Relaxed structures: In4P2AsSb

Films of In4P2AsSb with (010) faces were cut to different thicknesses. Each has the bulk's composition, and bare surfaces. Indices refer to the conventional cell of the ordered crystal (Cm). On the hexagonal axes of the simpler crystal in which As and Sb aren't told apart, (010) is of the type {11-20}. The in-plane lattice was held at the bulk's, and all atoms relaxed.

The (010) surface of In4P2AsSb (Cm), 4.3 Å film, relaxed in PBEsol (VASP):
16
Lattice="7.457 0 0 -2.4945 14.0909 0 0 0 15.1476" pbc="T T F"
Sb 6.397 4.542 5.898
As 1.425 11.571 6.261
P 1.453 0.97 6.395
P 3.892 8.115 6.372
In 1.116 3.336 7.2
In 6.002 7.006 7.199
In 1.036 13.945 7.314
In 3.498 10.401 7.366
In 4.745 3.356 7.781
In 2.283 6.9 7.834
In -0.131 10.381 7.948
In 4.755 14.052 7.949
P 5.139 1.069 8.775
P 0.205 8.015 8.753
As 2.672 4.526 8.886
Sb 5.15 11.588 9.249

The (010) surface of In4P2AsSb (Cm), 6.4 Å film, relaxed in PBEsol (VASP):
24
Lattice="7.457 0 0 -2.4945 14.0909 0 0 0 17.2951" pbc="T T F"
Sb 6.159 4.372 6.053
As 1.149 11.445 6.218
P 1.341 0.889 6.363
P 3.654 7.885 6.364
In 3.434 10.348 6.815
In 1.177 3.349 6.859
In 5.972 7.037 6.926
In 1.096 13.972 6.95
In 0.256 0.326 8.648
P 5.183 0.999 8.648
In 5.185 3.599 8.648
As 2.688 4.539 8.648
In 2.626 7.215 8.648
P 0.148 8.052 8.648
In 0.313 10.646 8.648
Sb 5.132 11.6 8.648
In 1.096 13.972 10.346
In 1.177 3.349 10.437
In 5.972 7.037 10.369
In 3.434 10.348 10.481
P 1.341 0.889 10.932
P 3.654 7.885 10.931
As 1.149 11.445 11.077
Sb 6.159 4.372 11.242

The (010) surface of In4P2AsSb (Cm), 8.6 Å film, relaxed in PBEsol (VASP):
32
Lattice="7.457 0 0 -2.4945 14.0909 0 0 0 19.4427" pbc="T T F"
Sb 6.191 4.413 5.91
As 1.182 11.44 6.143
P 1.304 0.893 6.42
P 3.694 7.89 6.41
In 1.073 3.336 7.01
In 3.407 10.337 6.95
In 5.965 6.973 7.065
In 1.006 13.891 7.085
In 5.021 3.504 8.329
In 0.224 10.569 8.455
In 0.109 0.253 8.578
In 2.59 7.165 8.591
P 5.076 0.961 8.691
P 0.141 8.02 8.703
As 2.612 4.497 8.76
Sb 5.081 11.541 8.79
P 1.389 0.975 10.74
Sb 6.328 4.496 10.653
As 1.365 11.542 10.683
P 3.829 8.006 10.752
In 3.837 0.119 10.851
In -1.138 7.298 10.865
In 1.471 3.524 10.987
In 3.773 10.55 11.113
In 2.254 6.845 12.357
In -0.174 10.381 12.433
In 4.718 14.019 12.378
In 4.654 3.292 12.492
P 4.941 0.844 13.033
P 0.057 7.939 13.022
As 2.429 4.394 13.299
Sb 4.943 11.458 13.532

The (010) surface of In4P2AsSb (Cm), 10.7 Å film, relaxed in PBEsol (VASP):
40
Lattice="7.457 0 0 -2.4945 14.0909 0 0 0 21.5902" pbc="T T F"
Sb 6.14 4.386 5.956
As 1.092 11.413 6.191
P 1.287 0.854 6.44
P 3.644 7.835 6.422
In 3.343 10.293 6.84
In 1.06 3.304 6.938
In 5.933 6.965 7.061
In 1 13.879 7.091
In 5.043 3.515 8.432
In 0.132 0.254 8.645
As 2.611 4.493 8.642
In 2.568 7.146 8.642
In 0.2 10.575 8.557
Sb 5.056 11.548 8.584
P 5.096 0.956 8.684
P 0.122 8.016 8.7
In 3.854 0.123 10.795
P 1.389 0.956 10.795
In 1.465 3.51 10.795
Sb 6.28 4.445 10.795
In -1.186 7.27 10.795
P 3.762 7.954 10.795
In 3.706 10.508 10.795
As 1.285 11.526 10.795
In 0.132 0.254 12.945
P 5.096 0.956 12.906
As 2.611 4.493 12.948
In 2.568 7.146 12.948
P 0.122 8.016 12.89
In 0.2 10.575 13.033
Sb 5.056 11.548 13.006
In 5.043 3.515 13.159
In 5.933 6.965 14.529
In 1 13.879 14.499
In 1.06 3.304 14.653
In 3.343 10.293 14.751
P 1.287 0.854 15.15
P 3.644 7.835 15.168
As 1.092 11.413 15.399
Sb 6.14 4.386 15.634
